Crystal record: TiW3S6Se2 (R-3m)

TiW3S6Se2 was derived from TiSn3S6Se2 (R-3m; itself made from SnS2 by substitution) by replacing Sn by W.

VASP relaxed the cell in r2SCAN, with PBE PAW potentials (S, Ti_sv, Se, W_sv), a 450 eV cutoff, Gaussian smearing of 0.1 eV. A copy was also relaxed with PBEsol (GPAW) and the machine-learned potential PET-OMAD-S.

Computing times, on virtual CPUs of a shared Intel Xeon server
Method | k-points | One run
r2SCAN (VASP) | 6×6×6 | not given
PBEsol (GPAW) | 6×6×6 | 4.2 min on 2 CPUs
r2SCAN+rVV10 (VASP) | 6×6×6 | not given
TASK (VASP) | 6×6×6 | not given
HSE06 (VASP) | 6×6×6 | not given
HSEsol (VASP) | 3×3×3 | not given
PET-OMAD-S | n/a | under 1 s on 1 CPU
PBEsol+DMFT (w2dynamics) | 6×6×6 | not given
One run is the wall time to compute the 12-atom cell from scratch, at fixed geometry with those k-points, plus any analysis of its bands, orbitals and charges, which differs between methods. HSE06 (VASP) takes its exact exchange from every second k-point along each axis. DMFT's k-points and times are for primitive cells, which can have fewer atoms, and one run covers its bands and all the iterations of its loop.

A machine-learned potential finds that this structure, once disturbed, distorts and gains at least 67 meV per atom. The formation energy's elemental references include the S8 molecule. Optical values are for the mean permittivity over polarisations, from direct transitions, broadened by 0.1 eV or more, and lack excitons, local fields and phonons. They have a k-mesh of their own (8×8×8), which can leave them a few per cent off. Free electrons have Gaussian fillings of 0.2 eV here, and an assumed damping of 0.1 eV. In tests on known metals, the reflectance of orange or red light was typically 5 points off, but up to 30 in coloured ones such as copper and gold.

The crystal is trigonal (R-3m). Its primitive cell in extended XYZ format, in Å:
12
Lattice="3.3889 1.9566 5.688 -3.3889 1.9566 5.688 0 -3.9131 5.688" pbc="T T T"
S 0 1.979 9.974
S 1.714 -0.99 9.974
S -1.714 -0.99 9.974
S 0 -1.979 7.09
S -1.714 0.99 7.09
S 1.714 0.99 7.09
Ti 0 0 8.532
Se 0 0 13.006
Se 0 0 4.058
W 0 1.957 5.688
W 1.694 -0.978 5.688
W -1.694 -0.978 5.688

Property | Method and value
Formation energy (eV/atom) | r2SCAN gives −0.689, PBEsol gives −0.673, PET-OMAD-S gives −0.673
Volume per atom (Å³) | r2SCAN gives 18.86, PBEsol gives 17.77, PET-OMAD-S gives 17.82
Reflectance at 589 nm (%) | r2SCAN gives 27.1, PBEsol gives 30.9
Refractive index at 589 nm | r2SCAN gives 1.87, PBEsol gives 2.16

It has no band gap in r2SCAN. It has none in HSE06 either. In VASP, PBEsol gives a reflectance at 589 nm of 33.9% (while in GPAW it gives 30.9%). Dynamical mean-field theory (PBEsol+DMFT in w2dynamics; U = 3.7 eV and J = 0.57 eV on Ti d; a static U of 3 eV on S p and 3 eV on Se p) describes the paramagnet at 600 K. Such results depend on U and J, and some true Mott insulators stay metals. The paramagnet is a Fermi liquid. It has a mass enhancement of 1.0 and no large unscreened d moment.

At 0 K, PET-OMAD-S finds it unstable, with imaginary vibration at the zone centre (down to 139i cm⁻¹).